Relaxed structures: BiMn7O12

One point defect at a time was put into BiMn7O12: O vacancy (site 4 of 8); Mn vacancy (site 3 of 5). The perfect cell has 40 atoms. Its lattice was held, and the atoms relaxed.

BiMn7O12 (Cm), spin-polarized, relaxed in r2SCAN:
{"group": "Cm", "cell": {"a": 10.529, "b": 7.449, "c": 7.449, "beta": 134.87}, "sites": [["Bi", "2a", 0.0032, 0, 0.9967], ["Mn", "2a", 0.4768, 0, 0.4473], ["Mn", "2a", 0.4796, 0, 0.953], ["Mn", "2a", 0.4843, 0.5, 0.4511], ["Mn", "4b", 0.2261, 0.2506, 0.9434], ["Mn", "4b", 0.2334, 0.2567, 0.4564], ["O", "2a", 0.1609, 0.5, 0.4519], ["O", "2a", 0.1644, 0.5, 0.812], ["O", "2a", 0.2817, 0, 0.4265], ["O", "2a", 0.285, 0, 0.081], ["O", "4b", 0.1545, 0.3073, 0.1236], ["O", "4b", 0.3023, 0.1879, 0.773], ["O", "4b", 0.4794, 0.3259, 0.2525], ["O", "4b", 0.4797, 0.3218, 0.6325]]}

BiMn7O12 (Cm), spin-polarized, relaxed in PBEsol:
{"group": "Cm", "cell": {"a": 10.458, "b": 7.394, "c": 7.396, "beta": 134.99}, "sites": [["Bi", "2a", 0.4871, 0.5, 0.9664], ["Mn", "2a", 0.4785, 0, 0.4485], ["Mn", "2a", 0.4795, 0, 0.9509], ["Mn", "2a", 0.4807, 0.5, 0.4494], ["Mn", "4b", 0.228, 0.25, 0.947], ["Mn", "4b", 0.2309, 0.2523, 0.4517], ["O", "2a", 0.1676, 0.5, 0.4603], ["O", "2a", 0.1693, 0.5, 0.8156], ["O", "2a", 0.2854, 0, 0.4306], ["O", "2a", 0.2869, 0, 0.081], ["O", "4b", 0.1553, 0.3081, 0.125], ["O", "4b", 0.303, 0.1906, 0.7729], ["O", "4b", 0.4793, 0.3231, 0.6377], ["O", "4b", 0.4794, 0.3246, 0.2555]]}

A neutral O vacancy (site 4 of 8) in BiMn7O12 (Cm), 40-atom cell, spin-polarized, relaxed in r2SCAN:
39
Lattice="0 -7.4492 0 -5.2806 0 -5.254 5.2771 0 -5.2754" pbc="T T T"
O 1.426 -6.14 -8.962
O 1.426 -1.31 -8.962
Mn -0.236 -5.578 -7.956
O 0.466 -3.725 -7.979
Mn 2.399 -3.725 -7.956
Mn -0.236 -1.871 -7.956
O -0.899 0 -8.047
Mn 2.391 0 -7.959
O 3.413 -6.132 -6.956
O 3.413 -1.317 -6.956
O -1.929 -5.054 -6.913
O -1.929 -2.395 -6.913
O 0.653 -6.04 -6.294
O 0.653 -1.409 -6.294
O 2.335 -3.725 -6.039
Mn -0.346 0 -5.439
Mn -2.939 -5.68 -5.326
Mn 2.321 -5.545 -5.33
Mn 2.321 -1.904 -5.33
Mn -2.939 -1.769 -5.326
Bi 4.741 0 -5.283
Bi -0.55 -3.725 -5.21
Mn 5.076 -3.725 -5.246
O 2.514 0 -4.731
O -2.74 -3.725 -4.579
O -1.224 -6.056 -4.452
O -1.224 -1.394 -4.452
O 4.095 -5.171 -4.386
O 4.095 -2.278 -4.386
O 1.36 -5.061 -3.647
O 1.36 -2.388 -3.647
O -0.932 -3.725 -2.79
Mn -0.237 -5.619 -2.663
Mn -0.237 -1.83 -2.663
Mn 2.295 -3.725 -2.613
Mn 2.4 0 -2.64
O 0.44 0 -2.504
O 0.712 -5.124 -0.941
O 0.712 -2.325 -0.941

A neutral O vacancy (site 4 of 8) in BiMn7O12 (Cm), 40-atom cell, spin-polarized, relaxed in PBEsol:
39
Lattice="0 -7.3944 0 -5.2367 0 -5.2225 5.225 0 -5.2354" pbc="T T T"
O 1.368 -6.096 -8.917
O 1.368 -1.298 -8.917
O -0.903 0 -7.957
Mn -0.256 -5.53 -7.893
O 0.435 -3.697 -7.887
Mn 2.357 -3.697 -7.902
Mn -0.256 -1.864 -7.893
Mn 2.356 0 -7.923
O 3.344 -6.089 -6.903
O -1.931 -5.039 -6.909
O -1.931 -2.356 -6.909
O 3.344 -1.305 -6.903
O 0.642 -5.979 -6.217
O 0.642 -1.416 -6.217
O 2.268 -3.697 -5.984
Mn -0.35 0 -5.379
Mn -2.898 -5.584 -5.296
Mn 2.32 -5.54 -5.297
Mn 2.32 -1.855 -5.297
Mn -2.898 -1.81 -5.296
Mn 5.009 -3.697 -5.234
Bi 4.83 0 -5.223
Bi -0.347 -3.697 -5.149
O -2.75 -3.697 -4.556
O 2.487 0 -4.634
O -1.217 -6.012 -4.393
O 4.042 -5.127 -4.369
O 4.042 -2.268 -4.369
O -1.217 -1.383 -4.393
O 1.322 -5 -3.679
O 1.322 -2.394 -3.679
O -0.936 -3.697 -2.762
Mn -0.257 -5.58 -2.644
Mn 2.299 -3.697 -2.645
Mn -0.257 -1.815 -2.644
Mn 2.394 0 -2.595
O 0.462 0 -2.462
O 0.69 -5.102 -0.956
O 0.69 -2.293 -0.956

A neutral Mn vacancy (site 3 of 5) in BiMn7O12 (Cm), 40-atom cell, spin-polarized, relaxed in r2SCAN:
39
Lattice="0 -7.4492 0 -5.2806 0 -5.254 5.2771 0 -5.2754" pbc="T T T"
Bi -0.046 0 -10.357
O 1.188 -6.045 -9.124
O 1.188 -1.404 -9.124
O -0.961 0 -8.043
Mn -0.249 -5.568 -7.932
O 0.449 -3.725 -7.882
Mn 2.389 -3.725 -7.931
Mn -0.249 -1.881 -7.932
O -1.933 -5.072 -6.967
O -1.933 -2.377 -6.967
O 3.402 -5.944 -6.925
O 3.402 -1.505 -6.925
O 0.663 -5.991 -6.227
O 0.663 -1.458 -6.227
O 2.255 -3.725 -5.986
O -3.013 0 -5.994
Mn 2.427 -5.619 -5.389
Mn 2.427 -1.83 -5.389
Mn -2.895 -5.568 -5.284
Mn 5.021 -3.725 -5.312
Mn -2.895 -1.881 -5.284
Mn -0.21 0 -5.254
Bi -0.104 -3.725 -5.155
O -2.844 -3.725 -4.591
O 2.404 0 -4.637
O -1.182 -5.992 -4.381
O 4.024 -5.102 -4.372
O 4.024 -2.347 -4.372
O -1.182 -1.457 -4.381
O 1.326 -5.038 -3.726
O 1.326 -2.411 -3.726
O -0.94 -3.725 -2.792
Mn 2.361 -3.725 -2.696
O 0.417 0 -2.652
Mn 2.358 0 -2.699
Mn -0.339 -5.619 -2.625
Mn -0.339 -1.831 -2.625
O 0.683 -5.103 -1.034
O 0.683 -2.346 -1.034

A neutral Mn vacancy (site 3 of 5) in BiMn7O12 (Cm), 40-atom cell, spin-polarized, relaxed in PBEsol:
39
Lattice="0 -7.3944 0 -5.2367 0 -5.2225 5.225 0 -5.2354" pbc="T T T"
O 1.181 -6.008 -9.051
O 1.181 -1.386 -9.051
O -0.962 0 -7.986
Mn -0.245 -5.539 -7.89
Mn 2.356 -3.697 -7.88
Mn -0.245 -1.856 -7.89
O 0.434 -3.697 -7.817
O -1.903 -5.025 -6.905
O -1.903 -2.369 -6.905
O 3.407 -5.949 -6.833
O 3.407 -1.445 -6.833
O 0.647 -5.949 -6.191
O 0.647 -1.445 -6.191
O 2.242 -3.697 -5.958
O -2.984 0 -5.961
Mn 2.388 -5.57 -5.34
Mn 4.971 -3.697 -5.272
Mn 2.388 -1.824 -5.34
Mn -2.885 -5.539 -5.244
Bi -0.175 -3.697 -5.182
Mn -2.885 -1.856 -5.244
Mn -0.23 0 -5.236
Bi 5.101 0 -5.143
O -2.81 -3.697 -4.566
O 2.39 0 -4.601
O -1.184 -5.949 -4.357
O -1.184 -1.445 -4.357
O 3.993 -5.069 -4.333
O 3.993 -2.325 -4.333
O 1.319 -5.006 -3.692
O 1.319 -2.389 -3.692
O -0.947 -3.697 -2.763
Mn 2.339 -3.697 -2.674
Mn 2.336 0 -2.677
Mn -0.328 -5.57 -2.619
Mn -0.328 -1.824 -2.619
O 0.411 0 -2.619
O 0.684 -5.069 -1.017
O 0.684 -2.325 -1.017
